Relaxed structures: HfC

In HfC, one Hf atom in 16 was replaced by Al, Cr or Zn. All runs used one cell of 32 atoms, in which the atoms and the lattice relaxed.

HfC (Fm-3m), relaxed in PBEsol:
{"group": "Fm-3m", "cell": {"a": 4.607}, "sites": [["C", "4b", 0, 0, 0.5], ["Hf", "4a", 0, 0, 0]]}

HfC (Fm-3m), relaxed in HSEsol:
{"group": "Fm-3m", "cell": {"a": 4.612}, "sites": [["C", "4b", 0, 0, 0.5], ["Hf", "4a", 0, 0, 0]]}

Al substituting for Hf in HfC (Fm-3m), 1 in 16, relaxed in PBEsol:
{"group": "Im-3m", "cell": {"a": 9.186}, "sites": [["Al", "2a", 0, 0, 0], ["C", "8c", 0.25, 0.25, 0.25], ["C", "12d", 0, 0.25, 0.5], ["C", "12e", 0, 0, 0.2484], ["Hf", "6b", 0, 0, 0.5], ["Hf", "24h", 0, 0.2487, 0.2487]]}

Al substituting for Hf in HfC (Fm-3m), 1 in 16, relaxed in r2SCAN:
{"group": "Im-3m", "cell": {"a": 9.251}, "sites": [["Al", "2a", 0, 0, 0], ["C", "8c", 0.25, 0.25, 0.25], ["C", "12d", 0, 0.25, 0.5], ["C", "12e", 0, 0, 0.2486], ["Hf", "6b", 0, 0, 0.5], ["Hf", "24h", 0, 0.2486, 0.2486]]}

Al substituting for Hf in HfC (Fm-3m), 1 in 16, relaxed in HSEsol:
{"group": "Im-3m", "cell": {"a": 9.195}, "sites": [["Al", "2a", 0, 0, 0], ["C", "8c", 0.25, 0.25, 0.25], ["C", "12d", 0, 0.25, 0.5], ["C", "12e", 0, 0, 0.2488], ["Hf", "6b", 0, 0, 0.5], ["Hf", "24h", 0, 0.2486, 0.2486]]}

Al substituting for Hf in HfC (Fm-3m), 1 in 16, relaxed in HSE06:
{"group": "Im-3m", "cell": {"a": 9.253}, "sites": [["Al", "2a", 0, 0, 0], ["C", "8c", 0.25, 0.25, 0.25], ["C", "12d", 0, 0.25, 0.5], ["C", "12e", 0, 0, 0.2487], ["Hf", "6b", 0, 0, 0.5], ["Hf", "24h", 0, 0.2485, 0.2485]]}

Cr substituting for Hf in HfC (Fm-3m), 1 in 16, spin-polarized, relaxed in PBEsol:
{"group": "Im-3m", "cell": {"a": 9.164}, "sites": [["C", "8c", 0.25, 0.25, 0.25], ["C", "12d", 0, 0.25, 0.5], ["C", "12e", 0, 0, 0.2448], ["Cr", "2a", 0, 0, 0], ["Hf", "6b", 0, 0, 0.5], ["Hf", "24h", 0, 0.2485, 0.2485]]}

Cr substituting for Hf in HfC (Fm-3m), 1 in 16, spin-polarized, relaxed in r2SCAN:
{"group": "Im-3m", "cell": {"a": 9.241}, "sites": [["C", "8c", 0.25, 0.25, 0.25], ["C", "12d", 0, 0.25, 0.5], ["C", "12e", 0, 0, 0.2475], ["Cr", "2a", 0, 0, 0], ["Hf", "6b", 0, 0, 0.5], ["Hf", "24h", 0, 0.2485, 0.2485]]}

Cr substituting for Hf in HfC (Fm-3m), 1 in 16, spin-polarized, relaxed in HSEsol:
{"group": "Im-3m", "cell": {"a": 9.186}, "sites": [["C", "8c", 0.25, 0.25, 0.25], ["C", "12d", 0, 0.25, 0.5], ["C", "12e", 0, 0, 0.2478], ["Cr", "2a", 0, 0, 0], ["Hf", "6b", 0, 0, 0.5], ["Hf", "24h", 0, 0.2485, 0.2485]]}

Cr substituting for Hf in HfC (Fm-3m), 1 in 16, spin-polarized, relaxed in HSE06:
{"group": "Im-3m", "cell": {"a": 9.246}, "sites": [["C", "8c", 0.25, 0.25, 0.25], ["C", "12d", 0, 0.25, 0.5], ["C", "12e", 0, 0, 0.2483], ["Cr", "2a", 0, 0, 0], ["Hf", "6b", 0, 0, 0.5], ["Hf", "24h", 0, 0.2485, 0.2485]]}

Zn substituting for Hf in HfC (Fm-3m), 1 in 16, relaxed in PBEsol:
{"group": "Im-3m", "cell": {"a": 9.206}, "sites": [["C", "8c", 0.25, 0.25, 0.25], ["C", "12d", 0, 0.25, 0.5], ["C", "12e", 0, 0, 0.2552], ["Hf", "6b", 0, 0, 0.5], ["Hf", "24h", 0, 0.2488, 0.2488], ["Zn", "2a", 0, 0, 0]]}

Zn substituting for Hf in HfC (Fm-3m), 1 in 16, relaxed in r2SCAN:
{"group": "Im-3m", "cell": {"a": 9.273}, "sites": [["C", "8c", 0.25, 0.25, 0.25], ["C", "12d", 0, 0.25, 0.5], ["C", "12e", 0, 0, 0.2558], ["Hf", "6b", 0, 0, 0.5], ["Hf", "24h", 0, 0.2487, 0.2487], ["Zn", "2a", 0, 0, 0]]}

Zn substituting for Hf in HfC (Fm-3m), 1 in 16, relaxed in HSEsol:
{"group": "Im-3m", "cell": {"a": 9.217}, "sites": [["C", "8c", 0.25, 0.25, 0.25], ["C", "12d", 0, 0.25, 0.5], ["C", "12e", 0, 0, 0.256], ["Hf", "6b", 0, 0, 0.5], ["Hf", "24h", 0, 0.2487, 0.2487], ["Zn", "2a", 0, 0, 0]]}

Zn substituting for Hf in HfC (Fm-3m), 1 in 16, relaxed in HSE06:
{"group": "Im-3m", "cell": {"a": 9.277}, "sites": [["C", "8c", 0.25, 0.25, 0.25], ["C", "12d", 0, 0.25, 0.5], ["C", "12e", 0, 0, 0.2563], ["Hf", "6b", 0, 0, 0.5], ["Hf", "24h", 0, 0.2487, 0.2487], ["Zn", "2a", 0, 0, 0]]}
